Relaxed structures: Hf2Zr2S5Se3

Sheets with different numbers of (100) layers were taken from layered Hf2Zr2S5Se3, stacked as in the bulk. Indices refer to the conventional cell of the ordered crystal (Cm). Each sheet stands free in vacuum, and its atoms and in-plane lattice relaxed.

A sheet of Hf2Zr2S5Se3 (Cm), 1 layer, relaxed in PBE+D3(BJ) (VASP):
12
Lattice="3.6758 0 0 0 12.6939 0 0 0 16.2515" pbc="T T F"
Se 0 2.145 6.453
S 1.838 5.319 6.699
S 0 8.446 6.691
S 1.838 11.593 6.666
Zr 0 0.001 8.084
Hf 1.838 3.189 8.08
Hf 0 6.364 8.128
Zr 1.838 9.496 8.119
S 1.838 1.085 9.5
S 1.838 7.375 9.57
Se 0 4.212 9.721
Se 0 10.591 9.762

A sheet of Hf2Zr2S5Se3 (Cm), 2 layers, relaxed in PBE+D3(BJ) (VASP):
24
Lattice="3.6689 0 0 0 12.6724 0 0 0 22.1502" pbc="T T F"
Se 0 2.152 6.454
S 1.834 11.59 6.643
S 1.834 5.309 6.703
S 0 8.412 6.652
Zr 0 0.007 8.074
Hf 1.834 3.185 8.091
Hf 0 6.356 8.131
Zr 1.834 9.479 8.069
S 1.834 1.079 9.506
S 1.834 7.383 9.564
Se 0 4.211 9.723
Se 0 10.555 9.713
Se 1.834 11.703 12.413
S 0 2.158 12.605
S 1.834 5.299 12.565
S 0 8.467 12.565
Hf 0 0.058 14.039
Hf 1.834 3.225 14.019
Zr 0 6.356 13.987
Zr 1.834 9.544 14.008
S 0 10.617 15.437
S 0 4.245 15.452
Se 1.834 1.108 15.662
Se 1.834 7.424 15.653
